Computed properties of Pb3Zn3TeS2Se3 (P31m)

Pb3Zn3TeS2Se3 was derived from HgZnSSe (P3m1; itself made from ZnS by substitution) by replacing 33.3% of the S by Te in an ordered pattern, then replacing Hg by Pb.

Structure relaxed by PBE in our DFT code. Also run on that structure: the hybrid HSE06@PBE (GPAW). Relaxed separately: the machine-learned potential PET-OMat-S.

Computing times, on virtual CPUs of a shared Intel Xeon (Granite Rapids) server
Method | k-points | One run
PBE (our DFT code) | 4×4×4 | not given
GLLB-SC (GPAW) | 4×4×4 | 4.7 min on 2 CPUs
HSE06@PBE (GPAW) | 2×3×3 | 3.6 min on 4 CPUs
PET-OMat-S | n/a | under 1 s on 1 CPU
One run is the wall time to compute the 12-atom cell from scratch, at fixed geometry with those k-points, plus any analysis of its bands, orbitals and charges, which differs between methods.

A machine-learned potential finds that this structure, once disturbed, distorts and gains at least 43 meV per atom. The HSE06@PBE k-mesh misses a band edge, which was reached by a step of 0.31 eV along the PBE bands. Spin-orbit coupling is left out of the properties listed below, though the crystal holds Pb and Te. The formation energy's elemental references include the S8 molecule.

data_Pb3Zn3TeS2Se3
_symmetry_space_group_name_H-M 'P31m'
_symmetry_Int_Tables_number 157
_cell_length_a 7.161
_cell_length_b 7.161
_cell_length_c 8.165
_cell_angle_alpha 90
_cell_angle_beta 90
_cell_angle_gamma 120
loop_
_atom_site_label
_atom_site_fract_x
_atom_site_fract_y
_atom_site_fract_z
Te1 0 0 0.3425
S1 0.3333 0.6667 0.309
Zn1 0 0 0.9922
Zn2 0.3333 0.6667 0.0108
Se1 0 0.3342 0.9189
Pb1 0 0.3788 0.5064

Property | Method and value
Band gap (eV) | PBE gives 0.93, HSE06@PBE gives 1.45
Formation energy (eV/atom) | PBE gives −0.474, PET-OMat-S gives −0.476
Volume per atom (Å³) | PBE gives 30.22, PET-OMat-S gives 30.29
Harmonic-mean electron mass (m_e) | PBE gives 0.505

In PBE the gap is indirect; the valence edge is mainly Se p and S p; the conduction edge is mainly Pb p. GLLB-SC in the program GPAW disagrees on the band gap, giving 1.86 eV. Local-orbital LDA in the program SIESTA disagrees on the volume per atom, giving 27.86 Å³.

At 0 K, PBE finds it unstable against strain.